Computed properties of LuLaN2 (R-3m)

LuLaN2 was modelled from LuLaO2 (R-3m) by replacing O by N.

Structure relaxed by r2SCAN in our DFT code. Also run on that structure: the hybrid HSE06 (our DFT code) and the hybrid HSEsol+SOC (our DFT code). Relaxed separately: PBEsol (our DFT code).

Computing times, on virtual CPUs of a shared AMD EPYC server
Method | k-points | One run
r2SCAN (our DFT code) | 13×13×13 | 54 s on 1 CPU
r2SCAN (VASP) | 13×13×13 | not given
PBEsol (our DFT code) | 13×13×13 | 29 s on 1 CPU
MS0 (VASP) | 13×13×13 | not given
r2SCAN+rVV10 (our DFT code) | 13×13×13 | 29 s on 1 CPU
HSE06 (our DFT code) | 7×7×7 | 25 s on 2 CPUs
HSEsol+SOC (our DFT code) | 7×7×7 | 56 s on 6 CPUs
One run is the wall time to compute the 4-atom cell from scratch, at fixed geometry with those k-points, plus any analysis of its bands, orbitals and charges, which differs between methods.

HSEsol is HSE06's screened hybrid on PBEsol in place of PBE.

data_LuLaN2
_symmetry_space_group_name_H-M 'R-3m'
_symmetry_Int_Tables_number 166
_cell_length_a 3.535
_cell_length_b 3.535
_cell_length_c 17.532
_cell_angle_alpha 90
_cell_angle_beta 90
_cell_angle_gamma 120
loop_
_atom_site_label
_atom_site_fract_x
_atom_site_fract_y
_atom_site_fract_z
N1 0 0 0.2425
La1 0 0 0
Lu1 0 0 0.5

La has 6 N at 2.59 Å; Lu has 6 N at 2.44 Å.

Property | Method and value
Band gap (eV) | r2SCAN gives 0.40, HSE06 gives 0.86, PBEsol gives 0.00, HSEsol+SOC gives 0.74
Formation energy (eV/atom) | r2SCAN gives −1.713, PBEsol gives −1.574
Volume per atom (Å³) | r2SCAN gives 15.81, PBEsol gives 15.41
Bulk modulus (GPa) | PBEsol gives 151
Harmonic-mean electron mass (m_e) | r2SCAN gives 0.193
Harmonic-mean hole mass (m_e) | r2SCAN gives 0.46
Shear modulus (GPa) | PBEsol gives 97
Debye temperature from elasticity (K) | PBEsol gives 431
Highest TO phonon at Γ (cm⁻¹) | PBEsol gives 519

In r2SCAN the gap is indirect; the valence edge is mainly N p; the conduction edge is mainly La d and Lu d.

At 0 K, PBEsol finds it unstable, with imaginary vibration at the zone centre (down to 66i cm⁻¹).